Relaxed structures: Sn2GeSi5

In Sn2GeSi5, every Sn atom was replaced by C or Pb. Each began in the structure of Sn2GeSi5, and the atoms and the lattice relaxed within its symmetry.

Sn2GeSi5 (P3m1), relaxed in r2SCAN (our DFT code):
{"group": "P3m1", "cell": {"a": 4.051, "c": 13.437}, "sites": [["Ge", "1b", "1/3", "2/3", 0.7266], ["Si", "1b", "1/3", "2/3", 0.015], ["Si", "1b", "1/3", "2/3", 0.547], ["Si", "1c", "2/3", "1/3", 0.2818], ["Si", "1c", "2/3", "1/3", 0.7843], ["Si", "1c", "2/3", "1/3", 0.9614], ["Sn", "1b", "1/3", "2/3", 0.2094], ["Sn", "1c", "2/3", "1/3", 0.4746]]}

Sn2GeSi5 (P3m1), relaxed in PBEsol (our DFT code):
{"group": "P3m1", "cell": {"a": 4.039, "c": 13.388}, "sites": [["Ge", "1b", "1/3", "2/3", 0.7277], ["Si", "1b", "1/3", "2/3", 0.0139], ["Si", "1b", "1/3", "2/3", 0.5478], ["Si", "1c", "2/3", "1/3", 0.2817], ["Si", "1c", "2/3", "1/3", 0.7845], ["Si", "1c", "2/3", "1/3", 0.9617], ["Sn", "1b", "1/3", "2/3", 0.2083], ["Sn", "1c", "2/3", "1/3", 0.4743]]}

Sn2GeSi5 (P3m1), relaxed in LDA (VASP):
{"group": "P3m1", "cell": {"a": 4.028, "c": 13.357}, "sites": [["Ge", "1b", "1/3", "2/3", 0.728], ["Si", "1b", "1/3", "2/3", 0.0135], ["Si", "1b", "1/3", "2/3", 0.5481], ["Si", "1c", "2/3", "1/3", 0.2817], ["Si", "1c", "2/3", "1/3", 0.7848], ["Si", "1c", "2/3", "1/3", 0.9617], ["Sn", "1b", "1/3", "2/3", 0.208], ["Sn", "1c", "2/3", "1/3", 0.4743]]}

Sn2GeSi5 (P3m1), relaxed in SCAN (VASP):
{"group": "P3m1", "cell": {"a": 4.046, "c": 13.435}, "sites": [["Ge", "1b", "1/3", "2/3", 0.727], ["Si", "1b", "1/3", "2/3", 0.0144], ["Si", "1b", "1/3", "2/3", 0.5474], ["Si", "1c", "2/3", "1/3", 0.2812], ["Si", "1c", "2/3", "1/3", 0.7852], ["Si", "1c", "2/3", "1/3", 0.9617], ["Sn", "1b", "1/3", "2/3", 0.2087], ["Sn", "1c", "2/3", "1/3", 0.4743]]}

Sn2GeSi5 (P3m1), relaxed in r2SCAN-L (VASP):
{"group": "P3m1", "cell": {"a": 4.052, "c": 13.437}, "sites": [["Ge", "1b", "1/3", "2/3", 0.7272], ["Si", "1b", "1/3", "2/3", 0.0145], ["Si", "1b", "1/3", "2/3", 0.5472], ["Si", "1c", "2/3", "1/3", 0.2815], ["Si", "1c", "2/3", "1/3", 0.7848], ["Si", "1c", "2/3", "1/3", 0.9612], ["Sn", "1b", "1/3", "2/3", 0.2091], ["Sn", "1c", "2/3", "1/3", 0.4745]]}

Sn2GeSi5 (P3m1), relaxed in HSE06 (our DFT code):
{"group": "P3m1", "cell": {"a": 4.049, "c": 13.417}, "sites": [["Ge", "1b", "1/3", "2/3", 0.7265], ["Si", "1b", "1/3", "2/3", 0.0152], ["Si", "1b", "1/3", "2/3", 0.5465], ["Si", "1c", "2/3", "1/3", 0.2816], ["Si", "1c", "2/3", "1/3", 0.7843], ["Si", "1c", "2/3", "1/3", 0.9616], ["Sn", "1b", "1/3", "2/3", 0.2097], ["Sn", "1c", "2/3", "1/3", 0.4745]]}

C2GeSi5 (P3m1), relaxed in r2SCAN (our DFT code):
{"group": "P3m1", "cell": {"a": 3.437, "c": 11.708}, "sites": [["C", "1b", "1/3", "2/3", 0.2359], ["C", "1c", "2/3", "1/3", 0.4462], ["Ge", "1b", "1/3", "2/3", 0.6961], ["Si", "1b", "1/3", "2/3", 0.0722], ["Si", "1b", "1/3", "2/3", 0.4929], ["Si", "1c", "2/3", "1/3", 0.2833], ["Si", "1c", "2/3", "1/3", 0.7879], ["Si", "1c", "2/3", "1/3", 0.9854]]}

C2GeSi5 (P3m1), relaxed in PBEsol (our DFT code):
{"group": "P3m1", "cell": {"a": 3.342, "c": 11.97}, "sites": [["C", "1b", "1/3", "2/3", 0.2382], ["C", "1c", "2/3", "1/3", 0.4439], ["Ge", "1b", "1/3", "2/3", 0.6888], ["Si", "1b", "1/3", "2/3", 0.0788], ["Si", "1b", "1/3", "2/3", 0.4891], ["Si", "1c", "2/3", "1/3", 0.2842], ["Si", "1c", "2/3", "1/3", 0.7935], ["Si", "1c", "2/3", "1/3", 0.9835]]}

C2GeSi5 (P3m1), relaxed in LDA (VASP):
{"group": "P3m1", "cell": {"a": 3.398, "c": 11.709}, "sites": [["C", "1b", "1/3", "2/3", 0.2374], ["C", "1c", "2/3", "1/3", 0.4456], ["Ge", "1b", "1/3", "2/3", 0.6932], ["Si", "1b", "1/3", "2/3", 0.0751], ["Si", "1b", "1/3", "2/3", 0.49], ["Si", "1c", "2/3", "1/3", 0.2832], ["Si", "1c", "2/3", "1/3", 0.7898], ["Si", "1c", "2/3", "1/3", 0.9857]]}

C2GeSi5 (P3m1), relaxed in r2SCAN-L (VASP):
{"group": "P3m1", "cell": {"a": 3.442, "c": 11.697}, "sites": [["C", "1b", "1/3", "2/3", 0.2352], ["C", "1c", "2/3", "1/3", 0.446], ["Ge", "1b", "1/3", "2/3", 0.6967], ["Si", "1b", "1/3", "2/3", 0.0713], ["Si", "1b", "1/3", "2/3", 0.4931], ["Si", "1c", "2/3", "1/3", 0.283], ["Si", "1c", "2/3", "1/3", 0.7888], ["Si", "1c", "2/3", "1/3", 0.9858]]}

C2GeSi5 (P3m1), relaxed in HSE06 (our DFT code):
{"group": "P3m1", "cell": {"a": 3.425, "c": 11.704}, "sites": [["C", "1b", "1/3", "2/3", 0.2365], ["C", "1c", "2/3", "1/3", 0.4458], ["Ge", "1b", "1/3", "2/3", 0.6952], ["Si", "1b", "1/3", "2/3", 0.0733], ["Si", "1b", "1/3", "2/3", 0.4913], ["Si", "1c", "2/3", "1/3", 0.2832], ["Si", "1c", "2/3", "1/3", 0.7888], ["Si", "1c", "2/3", "1/3", 0.986]]}

Pb2GeSi5 (P3m1), relaxed in PBEsol (our DFT code):
{"group": "P3m1", "cell": {"a": 4.085, "c": 13.63}, "sites": [["Ge", "1b", "1/3", "2/3", 0.7313], ["Pb", "1b", "1/3", "2/3", 0.2037], ["Pb", "1c", "2/3", "1/3", 0.4757], ["Si", "1b", "1/3", "2/3", 0.0076], ["Si", "1b", "1/3", "2/3", 0.5547], ["Si", "1c", "2/3", "1/3", 0.2823], ["Si", "1c", "2/3", "1/3", 0.7854], ["Si", "1c", "2/3", "1/3", 0.9593]]}

Pb2GeSi5 (P3m1), relaxed in LDA (VASP):
{"group": "P3m1", "cell": {"a": 4.079, "c": 13.637}, "sites": [["Ge", "1b", "1/3", "2/3", 0.7319], ["Pb", "1b", "1/3", "2/3", 0.2028], ["Pb", "1c", "2/3", "1/3", 0.4759], ["Si", "1b", "1/3", "2/3", 0.0066], ["Si", "1b", "1/3", "2/3", 0.5559], ["Si", "1c", "2/3", "1/3", 0.2825], ["Si", "1c", "2/3", "1/3", 0.7856], ["Si", "1c", "2/3", "1/3", 0.9589]]}

Pb2GeSi5 (P3m1), relaxed in SCAN (VASP):
{"group": "P3m1", "cell": {"a": 4.097, "c": 13.703}, "sites": [["Ge", "1b", "1/3", "2/3", 0.7308], ["Pb", "1b", "1/3", "2/3", 0.2037], ["Pb", "1c", "2/3", "1/3", 0.4758], ["Si", "1b", "1/3", "2/3", 0.0075], ["Si", "1b", "1/3", "2/3", 0.5549], ["Si", "1c", "2/3", "1/3", 0.2821], ["Si", "1c", "2/3", "1/3", 0.7861], ["Si", "1c", "2/3", "1/3", 0.959]]}

Pb2GeSi5 (P3m1), relaxed in r2SCAN-L (VASP):
{"group": "P3m1", "cell": {"a": 4.102, "c": 13.717}, "sites": [["Ge", "1b", "1/3", "2/3", 0.73], ["Pb", "1b", "1/3", "2/3", 0.2045], ["Pb", "1c", "2/3", "1/3", 0.4763], ["Si", "1b", "1/3", "2/3", 0.0082], ["Si", "1b", "1/3", "2/3", 0.5544], ["Si", "1c", "2/3", "1/3", 0.2826], ["Si", "1c", "2/3", "1/3", 0.7855], ["Si", "1c", "2/3", "1/3", 0.9585]]}

Pb2GeSi5 (P3m1), relaxed in HSE06 (our DFT code):
{"group": "P3m1", "cell": {"a": 4.101, "c": 13.608}, "sites": [["Ge", "1b", "1/3", "2/3", 0.7294], ["Pb", "1b", "1/3", "2/3", 0.2063], ["Pb", "1c", "2/3", "1/3", 0.4761], ["Si", "1b", "1/3", "2/3", 0.0101], ["Si", "1b", "1/3", "2/3", 0.552], ["Si", "1c", "2/3", "1/3", 0.282], ["Si", "1c", "2/3", "1/3", 0.7846], ["Si", "1c", "2/3", "1/3", 0.9595]]}

Pb2GeSi5 (P3m1), held on the lattice of Sn2GeSi5, relaxed in r2SCAN (our DFT code):
{"group": "P3m1", "cell": {"a": 4.052, "c": 13.437}, "sites": [["Ge", "1b", "1/3", "2/3", 0.7307], ["Pb", "1b", "1/3", "2/3", 0.2044], ["Pb", "1c", "2/3", "1/3", 0.4756], ["Si", "1b", "1/3", "2/3", 0.0084], ["Si", "1b", "1/3", "2/3", 0.5538], ["Si", "1c", "2/3", "1/3", 0.2822], ["Si", "1c", "2/3", "1/3", 0.7849], ["Si", "1c", "2/3", "1/3", 0.9598]]}

Pb2GeSi5 (P3m1), held on the lattice of Sn2GeSi5, relaxed in PBEsol (our DFT code):
{"group": "P3m1", "cell": {"a": 4.039, "c": 13.388}, "sites": [["Ge", "1b", "1/3", "2/3", 0.7321], ["Pb", "1b", "1/3", "2/3", 0.2032], ["Pb", "1c", "2/3", "1/3", 0.4754], ["Si", "1b", "1/3", "2/3", 0.007], ["Si", "1b", "1/3", "2/3", 0.5548], ["Si", "1c", "2/3", "1/3", 0.2821], ["Si", "1c", "2/3", "1/3", 0.7852], ["Si", "1c", "2/3", "1/3", 0.9602]]}

Pb2GeSi5 (P3m1), held on the lattice of Sn2GeSi5, relaxed in LDA (VASP):
{"group": "P3m1", "cell": {"a": 4.027, "c": 13.358}, "sites": [["Ge", "1b", "1/3", "2/3", 0.7329], ["Pb", "1b", "1/3", "2/3", 0.2021], ["Pb", "1c", "2/3", "1/3", 0.4757], ["Si", "1b", "1/3", "2/3", 0.0057], ["Si", "1b", "1/3", "2/3", 0.556], ["Si", "1c", "2/3", "1/3", 0.2821], ["Si", "1c", "2/3", "1/3", 0.7855], ["Si", "1c", "2/3", "1/3", 0.96]]}

Pb2GeSi5 (P3m1), held on the lattice of Sn2GeSi5, relaxed in r2SCAN-L (VASP):
{"group": "P3m1", "cell": {"a": 4.052, "c": 13.438}, "sites": [["Ge", "1b", "1/3", "2/3", 0.7314], ["Pb", "1b", "1/3", "2/3", 0.2037], ["Pb", "1c", "2/3", "1/3", 0.4758], ["Si", "1b", "1/3", "2/3", 0.0074], ["Si", "1b", "1/3", "2/3", 0.5546], ["Si", "1c", "2/3", "1/3", 0.2822], ["Si", "1c", "2/3", "1/3", 0.7854], ["Si", "1c", "2/3", "1/3", 0.9595]]}

Pb2GeSi5 (P3m1), held on the lattice of Sn2GeSi5, relaxed in HSE06 (our DFT code):
{"group": "P3m1", "cell": {"a": 4.049, "c": 13.417}, "sites": [["Ge", "1b", "1/3", "2/3", 0.73], ["Pb", "1b", "1/3", "2/3", 0.2056], ["Pb", "1c", "2/3", "1/3", 0.4757], ["Si", "1b", "1/3", "2/3", 0.0097], ["Si", "1b", "1/3", "2/3", 0.5523], ["Si", "1c", "2/3", "1/3", 0.282], ["Si", "1c", "2/3", "1/3", 0.7846], ["Si", "1c", "2/3", "1/3", 0.96]]}
